Computed properties of Ba2Zr2AsP (Imma)

Ba2Zr2AsP was built from BaScAs (P4/nmm) by replacing 50% of the As by P in an ordered pattern, then replacing Sc by Zr.

How was it computed?
We optimised the atoms and lattice with plane-wave r2SCAN, keeping the symmetry. For comparison we relaxed it with the hybrid HSE06 and PBEsol.

Computing times, on virtual CPUs of a shared Intel Xeon server
Method | k-points | One run
r2SCAN | 6×6×6 | 2 min on 2 CPUs
PBEsol | 6×6×6 | 1.7 min on 2 CPUs
r2SCAN+rVV10 | 6×6×6 | 83 s on 2 CPUs
HSE03 | 6×6×6 | 2.1 min on 16 CPUs
HSE06 | 6×6×6 | 2.4 min on 16 CPUs
One run is the wall time to compute the 12-atom cell from scratch, at fixed geometry with those k-points, plus any analysis of its bands, orbitals and charges, which differs between methods.

The formation energy's elemental references include orthorhombic P. HSE06 tends to make a metal's bands too wide and its moments too large, so a GGA is often nearer to measurement. The density of states is a broadened average over interpolated bands, and can be 20% or more from the value at the Fermi level itself.

Where are the atoms?
The crystal is orthorhombic (Imma). Its primitive cell in fractional coordinates:
a, b, c = 6.026, 6.026, 11.656 Å; α, β, γ = 104.98°, 104.98°, 90°
Zr 0 0.0021 0
Zr 0.5 0.4979 0
Zr 0 0.4979 0
Zr 0.5 0.0021 0
P 0.1712 0.1712 0.8424
P 0.8288 0.3288 0.1576
As 0.666 0.666 0.8319
As 0.334 0.834 0.1681
Ba 0.8997 0.8997 0.2995
Ba 0.4 0.4 0.3001
Ba 0.6 0.1 0.6999
Ba 0.1003 0.6003 0.7005

What does the calculation predict?
Property | Method and value
Formation energy (eV/atom) | r2SCAN gives −1.031, HSE06 gives −0.998, PBEsol gives −0.926
Volume per atom (Å³) | r2SCAN gives 32.83, HSE06 gives 32.55, PBEsol gives 30.74
Bulk modulus (GPa) | PBEsol gives 24
Density of states within 0.4 eV of E_F (states/eV per atom) | r2SCAN gives 0.75, HSE06 gives 0.58, PBEsol gives 0.85

It has no band gap in r2SCAN. It has none in HSE03 or HSE06 either.

What is known of its stability?
At 0 K, r2SCAN finds no imaginary vibration at the zone centre, though the machine-learned potential PET-OMAD-S finds almost no stiffness against one strain.